Fe6BGe2 (P-62m)

The starting structure is a calculated one from the Open Quantum Materials Database.

VASP relaxed the cell in PBEsol, with PBE PAW potentials (B, Fe, Ge_d), a 520 eV cutoff, Gaussian smearing of 0.1 eV. That geometry also served for the hybrid HSE06 (our DFT code).

Computing times, on virtual CPUs of a shared AMD EPYC server
Method | k-points | One run
PBEsol (VASP) | 6×6×10 | not given
MGGAC (VASP) | 6×6×10 | not given
r2SCAN (our DFT code) | 6×6×10 | 57 s on 1 CPU
HSE06 (our DFT code) | 6×6×10 | 96 s on 12 CPUs
PBEsol+DMFT (w2dynamics) | 16×8×8 | not given
One run is the wall time to compute the 9-atom cell from scratch, at fixed geometry with those k-points, plus any analysis of its bands, orbitals and charges, which differs between methods. DMFT's k-points and times are for primitive cells, which can have fewer atoms, and one run covers its bands and all the iterations of its loop.

The anisotropy is the energy with the spins across an axis, as a mean over such directions, less that with them along it. Here that axis is the crystal's main axis of symmetry. It is the spin-orbit part alone, with no dipolar or shape energy, for a perfectly ordered crystal at 0 K, from the magnetic force theorem on a finer k-mesh than the one listed (in the first method, 12×12×22). In tests on 17 metals, PBEsol gave the measured sign for 16, but came within a factor of two for only 10. HSE06 tends to make a metal's bands too wide and its moments too large, so a GGA is often nearer to measurement. Bulk Fe6BGe2 was computed with parallel spins. At its relaxed geometry under PBEsol, one antiparallel start ends about 70 meV per magnetic atom higher, and no other order was tried.

data_Fe6BGe2
_symmetry_space_group_name_H-M 'P-62m'
_symmetry_Int_Tables_number 189
_cell_length_a 6.23
_cell_length_b 6.23
_cell_length_c 2.945
_cell_angle_alpha 90
_cell_angle_beta 90
_cell_angle_gamma 120
loop_
_atom_site_label
_atom_site_fract_x
_atom_site_fract_y
_atom_site_fract_z
B1 0 0 0.5
Fe1 0 0.7624 0
Fe2 0 0.3759 0.5
Ge1 0.3333 0.6667 0

At 0 K, PBEsol in our DFT code finds no imaginary vibration at the zone centre.

Formation energy (eV/atom): PBEsol gives −0.238
Spin moment per atom (μB): PBEsol gives 1.39, HSE06 gives 1.62
Volume per atom (Å³): PBEsol gives 11.00
Magnetocrystalline anisotropy (positive for an easy axis), in meV/atom: PBEsol gives 0.007

It has no band gap in PBEsol, and the states at the Fermi level are mainly Fe d. It has none in HSE06 either. r2SCAN in our DFT code disagrees on the formation energy, giving −0.104 eV/atom. Dynamical mean-field theory (PBEsol+DMFT in w2dynamics; U = 6.6 eV and J = 0.82 eV on Fe d) describes the paramagnet at 600 K. Such results depend on U and J. The paramagnet is a bad metal, in which d electrons of Fe scatter too strongly to form quasiparticles, so it has no mass enhancement. It has unscreened d moments of up to 1.6 μB.